Relaxed structures: SrTiO3

In SrTiO3, every Ti atom was replaced by Nb or Hf. Each began in the structure of SrTiO3, and the atoms and the lattice relaxed within its symmetry.

SrNbO3 (Pm-3m), unstable to distortion according to a learned potential, relaxed in LDA (VASP):
{"group": "Pm-3m", "cell": {"a": 3.989}, "sites": [["Nb", "1b", 0.5, 0.5, 0.5], ["O", "3c", 0, 0.5, 0.5], ["Sr", "1a", 0, 0, 0]]}

SrHfO3 (Pm-3m), unstable to distortion according to a learned potential, relaxed in LDA (VASP):
{"group": "Pm-3m", "cell": {"a": 4.064}, "sites": [["Hf", "1b", 0.5, 0.5, 0.5], ["O", "3c", 0, 0.5, 0.5], ["Sr", "1a", 0, 0, 0]]}

SrNbO3 (Pm-3m), held on the lattice of SrTiO3, relaxed in LDA (VASP):
{"group": "Pm-3m", "cell": {"a": 3.862}, "sites": [["Nb", "1b", 0.5, 0.5, 0.5], ["O", "3c", 0, 0.5, 0.5], ["Sr", "1a", 0, 0, 0]]}
